Relaxed structures: FeSi2

A uniaxial stress strained FeSi2 along [100]. Positive strain is tensile. The atoms and the rest of the lattice relaxed, so that the only stress is the imposed one.

FeSi2 (P4/mmm), relaxed in PBE (GPAW):
{"group": "P4/mmm", "cell": {"a": 2.712, "c": 5.154}, "sites": [["Fe", "1a", 0, 0, 0], ["Si", "2h", 0.5, 0.5, 0.2729]]}

FeSi2 (P4/mmm), -1.5% uniaxial strain along [100], relaxed in PBE (GPAW):
{"group": "Pmmm", "cell": {"a": 2.672, "b": 2.72, "c": 5.167}, "sites": [["Fe", "1a", 0, 0, 0], ["Si", "2t", 0.5, 0.5, 0.2735]]}

FeSi2 (P4/mmm), -0.75% uniaxial strain along [100], relaxed in PBE (GPAW):
{"group": "Pmmm", "cell": {"a": 2.692, "b": 2.716, "c": 5.16}, "sites": [["Fe", "1a", 0, 0, 0], ["Si", "2t", 0.5, 0.5, 0.2732]]}

FeSi2 (P4/mmm), +0.75% uniaxial strain along [100], relaxed in PBE (GPAW):
{"group": "Pmmm", "cell": {"a": 2.708, "b": 2.733, "c": 5.147}, "sites": [["Fe", "1a", 0, 0, 0], ["Si", "2t", 0.5, 0.5, 0.2725]]}

FeSi2 (P4/mmm), +1.5% uniaxial strain along [100], relaxed in PBE (GPAW):
{"group": "Pmmm", "cell": {"a": 2.704, "b": 2.753, "c": 5.14}, "sites": [["Fe", "1a", 0, 0, 0], ["Si", "2t", 0.5, 0.5, 0.2722]]}

FeSi2 (P4/mmm), +1.5% uniaxial strain along [100], other dimensions held, relaxed in PBE (GPAW):
{"group": "Pmmm", "cell": {"a": 2.712, "b": 2.753, "c": 5.153}, "sites": [["Fe", "1a", 0, 0, 0], ["Si", "2t", 0.5, 0.5, 0.2721]]}
